Relaxed structures: VNiSi

In VNiSi, every Ni atom was replaced by Ti, Co, Ru or Pt. Each began in the structure of VNiSi, and the atoms and the lattice relaxed within its symmetry.

VTiSi (F-43m), spin-polarized, unstable to distortion according to a learned potential, relaxed in PBE (VASP):
{"group": "F-43m", "cell": {"a": 6.004}, "sites": [["Si", "4d", 0.25, 0.25, 0.75], ["Ti", "4a", 0, 0, 0], ["V", "4c", 0.25, 0.25, 0.25]]}

VRuSi (F-43m), unstable to distortion according to a learned potential, relaxed in PBEsol (GPAW):
{"group": "F-43m", "cell": {"a": 5.667}, "sites": [["Ru", "4a", 0, 0, 0], ["Si", "4d", 0.25, 0.25, 0.75], ["V", "4c", 0.25, 0.25, 0.25]]}

VRuSi (F-43m), held on the lattice of VNiSi, relaxed in PBEsol (GPAW):
{"group": "F-43m", "cell": {"a": 5.432}, "sites": [["Ru", "4a", 0, 0, 0], ["Si", "4d", 0.25, 0.25, 0.75], ["V", "4c", 0.25, 0.25, 0.25]]}

VRuSi (F-43m), held on the lattice of VNiSi, relaxed in PBE (VASP):
{"group": "F-43m", "cell": {"a": 5.482}, "sites": [["Ru", "4a", 0, 0, 0], ["Si", "4d", 0.25, 0.25, 0.75], ["V", "4c", 0.25, 0.25, 0.25]]}

VRuSi (F-43m), held on the lattice of VNiSi, relaxed in r2SCAN (VASP):
{"group": "F-43m", "cell": {"a": 5.448}, "sites": [["Ru", "4a", 0, 0, 0], ["Si", "4d", 0.25, 0.25, 0.75], ["V", "4c", 0.25, 0.25, 0.25]]}
